Relaxed structures: TiNbCuAl5

In TiNbCuAl5, every Cu atom was replaced by Co, Ru or Ag. Each began in the structure of TiNbCuAl5, and the atoms and the lattice relaxed within its symmetry.

TiNbCuAl5 (P4/mmm), relaxed in BEEF-vdW (VASP):
{"group": "P4/mmm", "cell": {"a": 3.825, "c": 8.614}, "sites": [["Al", "1a", 0, 0, 0], ["Al", "4i", 0, 0.5, 0.2569], ["Cu", "1d", 0.5, 0.5, 0.5], ["Nb", "1c", 0.5, 0.5, 0], ["Ti", "1b", 0, 0, 0.5]]}

TiNbCuAl5 (P4/mmm), relaxed in r2SCAN+rVV10 (our DFT code):
{"group": "P4/mmm", "cell": {"a": 3.794, "c": 8.545}, "sites": [["Al", "1a", 0, 0, 0], ["Al", "4i", 0, 0.5, 0.2577], ["Cu", "1d", 0.5, 0.5, 0.5], ["Nb", "1c", 0.5, 0.5, 0], ["Ti", "1b", 0, 0, 0.5]]}

TiNbCoAl5 (P4/mmm), relaxed in r2SCAN (our DFT code):
{"group": "P4/mmm", "cell": {"a": 3.77, "c": 8.419}, "sites": [["Al", "1a", 0, 0, 0], ["Al", "4i", 0, 0.5, 0.2619], ["Co", "1d", 0.5, 0.5, 0.5], ["Nb", "1c", 0.5, 0.5, 0], ["Ti", "1b", 0, 0, 0.5]]}

TiNbCoAl5 (P4/mmm), relaxed in PBEsol (our DFT code):
{"group": "P4/mmm", "cell": {"a": 3.762, "c": 8.386}, "sites": [["Al", "1a", 0, 0, 0], ["Al", "4i", 0, 0.5, 0.2626], ["Co", "1d", 0.5, 0.5, 0.5], ["Nb", "1c", 0.5, 0.5, 0], ["Ti", "1b", 0, 0, 0.5]]}

TiNbCoAl5 (P4/mmm), relaxed in BEEF-vdW (VASP):
{"group": "P4/mmm", "cell": {"a": 3.793, "c": 8.465}, "sites": [["Al", "1a", 0, 0, 0], ["Al", "4i", 0, 0.5, 0.2614], ["Co", "1d", 0.5, 0.5, 0.5], ["Nb", "1c", 0.5, 0.5, 0], ["Ti", "1b", 0, 0, 0.5]]}

TiNbCoAl5 (P4/mmm), relaxed in r2SCAN+rVV10 (our DFT code):
{"group": "P4/mmm", "cell": {"a": 3.764, "c": 8.403}, "sites": [["Al", "1a", 0, 0, 0], ["Al", "4i", 0, 0.5, 0.262], ["Co", "1d", 0.5, 0.5, 0.5], ["Nb", "1c", 0.5, 0.5, 0], ["Ti", "1b", 0, 0, 0.5]]}

TiNbRuAl5 (P4/mmm), relaxed in BEEF-vdW (VASP):
{"group": "P4/mmm", "cell": {"a": 3.837, "c": 8.452}, "sites": [["Al", "1a", 0, 0, 0], ["Al", "4i", 0, 0.5, 0.2583], ["Nb", "1c", 0.5, 0.5, 0], ["Ru", "1d", 0.5, 0.5, 0.5], ["Ti", "1b", 0, 0, 0.5]]}

TiNbRuAl5 (P4/mmm), relaxed in r2SCAN+rVV10 (our DFT code):
{"group": "P4/mmm", "cell": {"a": 3.807, "c": 8.405}, "sites": [["Al", "1a", 0, 0, 0], ["Al", "4i", 0, 0.5, 0.2585], ["Nb", "1c", 0.5, 0.5, 0], ["Ru", "1d", 0.5, 0.5, 0.5], ["Ti", "1b", 0, 0, 0.5]]}

TiNbAgAl5 (P4/mmm), relaxed in PBEsol (our DFT code):
{"group": "P4/mmm", "cell": {"a": 3.855, "c": 8.645}, "sites": [["Ag", "1d", 0.5, 0.5, 0.5], ["Al", "1a", 0, 0, 0], ["Al", "4i", 0, 0.5, 0.2515], ["Nb", "1c", 0.5, 0.5, 0], ["Ti", "1b", 0, 0, 0.5]]}

TiNbAgAl5 (P4/mmm), relaxed in BEEF-vdW (VASP):
{"group": "P4/mmm", "cell": {"a": 3.89, "c": 8.747}, "sites": [["Ag", "1d", 0.5, 0.5, 0.5], ["Al", "1a", 0, 0, 0], ["Al", "4i", 0, 0.5, 0.2495], ["Nb", "1c", 0.5, 0.5, 0], ["Ti", "1b", 0, 0, 0.5]]}

TiNbAgAl5 (P4/mmm), relaxed in r2SCAN+rVV10 (our DFT code):
{"group": "P4/mmm", "cell": {"a": 3.858, "c": 8.67}, "sites": [["Ag", "1d", 0.5, 0.5, 0.5], ["Al", "1a", 0, 0, 0], ["Al", "4i", 0, 0.5, 0.2503], ["Nb", "1c", 0.5, 0.5, 0], ["Ti", "1b", 0, 0, 0.5]]}

TiNbAgAl5 (P4/mmm), held on the lattice of TiNbCuAl5, relaxed in r2SCAN (our DFT code):
{"group": "P4/mmm", "cell": {"a": 3.8, "c": 8.562}, "sites": [["Ag", "1d", 0.5, 0.5, 0.5], ["Al", "1a", 0, 0, 0], ["Al", "4i", 0, 0.5, 0.2502], ["Nb", "1c", 0.5, 0.5, 0], ["Ti", "1b", 0, 0, 0.5]]}

TiNbAgAl5 (P4/mmm), held on the lattice of TiNbCuAl5, relaxed in PBEsol (our DFT code):
{"group": "P4/mmm", "cell": {"a": 3.792, "c": 8.524}, "sites": [["Ag", "1d", 0.5, 0.5, 0.5], ["Al", "1a", 0, 0, 0], ["Al", "4i", 0, 0.5, 0.2515], ["Nb", "1c", 0.5, 0.5, 0], ["Ti", "1b", 0, 0, 0.5]]}

TiNbAgAl5 (P4/mmm), held on the lattice of TiNbCuAl5, relaxed in BEEF-vdW (VASP):
{"group": "P4/mmm", "cell": {"a": 3.825, "c": 8.614}, "sites": [["Ag", "1d", 0.5, 0.5, 0.5], ["Al", "1a", 0, 0, 0], ["Al", "4i", 0, 0.5, 0.2498], ["Nb", "1c", 0.5, 0.5, 0], ["Ti", "1b", 0, 0, 0.5]]}

TiNbAgAl5 (P4/mmm), held on the lattice of TiNbCuAl5, relaxed in r2SCAN+rVV10 (our DFT code):
{"group": "P4/mmm", "cell": {"a": 3.794, "c": 8.545}, "sites": [["Ag", "1d", 0.5, 0.5, 0.5], ["Al", "1a", 0, 0, 0], ["Al", "4i", 0, 0.5, 0.2505], ["Nb", "1c", 0.5, 0.5, 0], ["Ti", "1b", 0, 0, 0.5]]}
